Relaxed structures: Li2Nb2Se3S

In Li2Nb2Se3S, one Nb atom in 8 (next to 3 S and 3 Se) was replaced by Ti, Hf or W. All runs used one cell of 32 atoms, in which the atoms and the lattice relaxed.

Li2Nb2Se3S (P3m1), relaxed in PBEsol:
{"group": "P3m1", "cell": {"a": 3.437, "c": 13.336}, "sites": [["Li", "1a", 0, 0, 0.4899], ["Li", "1a", 0, 0, 0.9992], ["Nb", "1a", 0, 0, 0.2322], ["Nb", "1a", 0, 0, 0.7426], ["S", "1c", "2/3", "1/3", 0.118], ["Se", "1b", "1/3", "2/3", 0.6175], ["Se", "1b", "1/3", "2/3", 0.8675], ["Se", "1c", "2/3", "1/3", 0.3578]]}

Ti substituting for Nb (next to 3 S and 3 Se) in Li2Nb2Se3S (P3m1), 1 in 8, relaxed in r2SCAN:
{"group": "P3m1", "cell": {"a": 6.987, "c": 13.339}, "sites": [["Li", "1a", 0, 0, 0.0007], ["Li", "1a", 0, 0, 0.4881], ["Li", "3d", 0.5013, 0.0027, 0.0009], ["Li", "3d", 0.5019, 0.0039, 0.4868], ["Nb", "1a", 0, 0, 0.7426], ["Nb", "3d", 0.0001, 0.5001, 0.7427], ["Nb", "3d", 0.5002, 0.0003, 0.2325], ["S", "1b", "1/3", "2/3", 0.1191], ["S", "3d", 0.3297, 0.1649, 0.1203], ["Se", "1b", "1/3", "2/3", 0.3574], ["Se", "1c", "2/3", "1/3", 0.618], ["Se", "1c", "2/3", "1/3", 0.8671], ["Se", "3d", 0.1667, 0.3333, 0.8672], ["Se", "3d", 0.1668, 0.3336, 0.6177], ["Se", "3d", 0.3295, 0.1647, 0.3565], ["Ti", "1a", 0, 0, 0.2322]]}

Ti substituting for Nb (next to 3 S and 3 Se) in Li2Nb2Se3S (P3m1), 1 in 8, relaxed in PBEsol:
{"group": "P3m1", "cell": {"a": 6.897, "c": 13.248}, "sites": [["Li", "1a", 0, 0, 0.0009], ["Li", "1a", 0, 0, 0.4882], ["Li", "3d", 0.5016, 0.0031, 0.0012], ["Li", "3d", 0.5022, 0.0044, 0.4867], ["Nb", "1a", 0, 0, 0.7428], ["Nb", "3d", 0.0002, 0.5001, 0.2319], ["Nb", "3d", 0.0003, 0.5002, 0.7429], ["S", "1b", "1/3", "2/3", 0.1185], ["S", "3d", 0.3294, 0.1647, 0.12], ["Se", "1b", "1/3", "2/3", 0.3577], ["Se", "1c", "2/3", "1/3", 0.6178], ["Se", "1c", "2/3", "1/3", 0.8678], ["Se", "3d", 0.1666, 0.3333, 0.868], ["Se", "3d", 0.1668, 0.3336, 0.6173], ["Se", "3d", 0.329, 0.1645, 0.3564], ["Ti", "1a", 0, 0, 0.2316]]}

Hf substituting for Nb (next to 3 S and 3 Se) in Li2Nb2Se3S (P3m1), 1 in 8, relaxed in r2SCAN:
{"group": "P3m1", "cell": {"a": 7.017, "c": 13.366}, "sites": [["Hf", "1a", 0, 0, 0.2323], ["Li", "1a", 0, 0, 0.4878], ["Li", "1a", 0, 0, 0.9974], ["Li", "3d", 0.501, 0.002, 0.0002], ["Li", "3d", 0.5016, 0.0031, 0.488], ["Nb", "1a", 0, 0, 0.7426], ["Nb", "3d", 0.0003, 0.5001, 0.7426], ["Nb", "3d", 0.0012, 0.5006, 0.2328], ["S", "1b", "1/3", "2/3", 0.1195], ["S", "3d", 0.3363, 0.1681, 0.1179], ["Se", "1b", "1/3", "2/3", 0.3577], ["Se", "1c", "2/3", "1/3", 0.6188], ["Se", "1c", "2/3", "1/3", 0.8662], ["Se", "3d", 0.1667, 0.3333, 0.6182], ["Se", "3d", 0.1668, 0.3335, 0.8666], ["Se", "3d", 0.3364, 0.1682, 0.3591]]}

Hf substituting for Nb (next to 3 S and 3 Se) in Li2Nb2Se3S (P3m1), 1 in 8, relaxed in PBEsol:
{"group": "P3m1", "cell": {"a": 6.928, "c": 13.266}, "sites": [["Hf", "1a", 0, 0, 0.2319], ["Li", "1a", 0, 0, 0.4876], ["Li", "1a", 0, 0, 0.9982], ["Li", "3d", 0.5009, 0.0017, 0.0004], ["Li", "3d", 0.5014, 0.0029, 0.4881], ["Nb", "1a", 0, 0, 0.7428], ["Nb", "3d", 0.0001, 0.5001, 0.7428], ["Nb", "3d", 0.0004, 0.5002, 0.2322], ["S", "1b", "1/3", "2/3", 0.1192], ["S", "3d", 0.337, 0.1685, 0.1173], ["Se", "1b", "1/3", "2/3", 0.3576], ["Se", "1c", "2/3", "1/3", 0.6184], ["Se", "1c", "2/3", "1/3", 0.8671], ["Se", "3d", 0.1667, 0.3333, 0.6178], ["Se", "3d", 0.1668, 0.3335, 0.8674], ["Se", "3d", 0.3371, 0.1685, 0.3594]]}

W substituting for Nb (next to 3 S and 3 Se) in Li2Nb2Se3S (P3m1), 1 in 8, relaxed in r2SCAN:
{"group": "P3m1", "cell": {"a": 6.949, "c": 13.442}, "sites": [["Li", "1a", 0, 0, 0.493], ["Li", "1a", 0, 0, 0.9985], ["Li", "3d", 0.0016, 0.5008, 0.4914], ["Li", "3d", 0.002, 0.501, 0.9976], ["Nb", "1a", 0, 0, 0.7427], ["Nb", "3d", 0.0051, 0.5025, 0.2318], ["Nb", "3d", 0.5006, 0.0012, 0.7428], ["S", "1b", "1/3", "2/3", 0.1172], ["S", "3d", 0.3281, 0.1641, 0.1203], ["Se", "1b", "1/3", "2/3", 0.3581], ["Se", "1c", "2/3", "1/3", 0.6172], ["Se", "1c", "2/3", "1/3", 0.8681], ["Se", "3d", 0.1666, 0.3332, 0.8671], ["Se", "3d", 0.1668, 0.3337, 0.6181], ["Se", "3d", 0.3291, 0.1646, 0.3552], ["W", "1a", 0, 0, 0.2311]]}

W substituting for Nb (next to 3 S and 3 Se) in Li2Nb2Se3S (P3m1), 1 in 8, relaxed in PBEsol:
{"group": "P3m1", "cell": {"a": 6.826, "c": 13.477}, "sites": [["Li", "1a", 0, 0, 0.4961], ["Li", "1a", 0, 0, 0.9958], ["Li", "3d", 0.003, 0.5015, 0.4931], ["Li", "3d", 0.0036, 0.5018, 0.9968], ["Nb", "1a", 0, 0, 0.7431], ["Nb", "3d", 0.0012, 0.5006, 0.2307], ["Nb", "3d", 0.5008, 0.0015, 0.7433], ["S", "1b", "1/3", "2/3", 0.1169], ["S", "3d", 0.3277, 0.1639, 0.1187], ["Se", "1b", "1/3", "2/3", 0.357], ["Se", "1c", "2/3", "1/3", 0.6176], ["Se", "1c", "2/3", "1/3", 0.8689], ["Se", "3d", 0.1667, 0.3334, 0.8675], ["Se", "3d", 0.167, 0.334, 0.6187], ["Se", "3d", 0.329, 0.1645, 0.3556], ["W", "1a", 0, 0, 0.2301]]}
